Relaxed structures: Ge3Sn

One point defect at a time was put into Ge3Sn: Ge vacancy (next to 4 Ge); Sn interstitial. The perfect cell has 32 atoms. Its lattice was held, and the atoms relaxed.

A neutral Ge vacancy (next to 4 Ge) in Ge3Sn (P-4m2), 32-atom cell, relaxed in PBE (GPAW):
{"group": "I-42m", "cell": {"a": 11.968, "c": 12.015}, "sites": [["Ge", "2a", 0, 0, 0], ["Ge", "4c", 0, 0.5, 0], ["Ge", "8i", 0.1101, 0.1101, 0.5879], ["Ge", "8i", 0.1241, 0.1241, 0.1207], ["Ge", "8i", 0.2493, 0.2493, 0.5028], ["Ge", "16j", 0.126, 0.3726, 0.882], ["Sn", "16j", 0.0054, 0.2434, 0.7415]]}

A neutral Sn interstitial in Ge3Sn (P-4m2), 32-atom cell, relaxed in PBE (GPAW):
33
Lattice="5.9838 6.0077 5.9838 5.9838 6.0077 -5.9838 -5.9838 6.0077 5.9838" pbc="T T T"
Ge 8.899 8.982 -3.002
Ge 4.355 10.209 -1.629
Ge 1.521 1.571 -1.51
Ge 7.478 7.533 -1.508
Ge 1.525 7.603 -1.389
Ge 5.86 8.832 -0.124
Sn 3.017 11.94 -0.068
Ge 0.074 2.972 0.013
Sn 3.057 5.904 -0.015
Ge 0.013 8.98 0.074
Sn 6.467 11.332 0.484
Ge -1.389 1.596 1.525
Ge 1.484 4.425 1.498
Ge 4.476 7.533 1.494
Ge -1.51 7.578 1.521
Ge 1.498 10.433 1.484
Ge 8.49 11.4 2.506
Ge 2.982 8.982 2.915
Ge 8.868 14.896 2.885
Sn -0.068 5.932 3.017
Ge -2.973 8.987 3.011
Sn -0.015 11.912 3.057
Sn 5.833 12.086 3.244
Ge 1.522 7.574 4.424
Ge 4.534 16.278 4.447
Ge 4.447 10.27 4.534
Ge -1.412 10.209 4.572
Sn 3.244 6.078 5.833
Sn 3.001 11.963 5.992
Ge 0.068 8.879 6.052
Ge -1.56 7.574 7.506
Ge 1.475 10.369 7.459
Sn 0.008 11.963 8.985
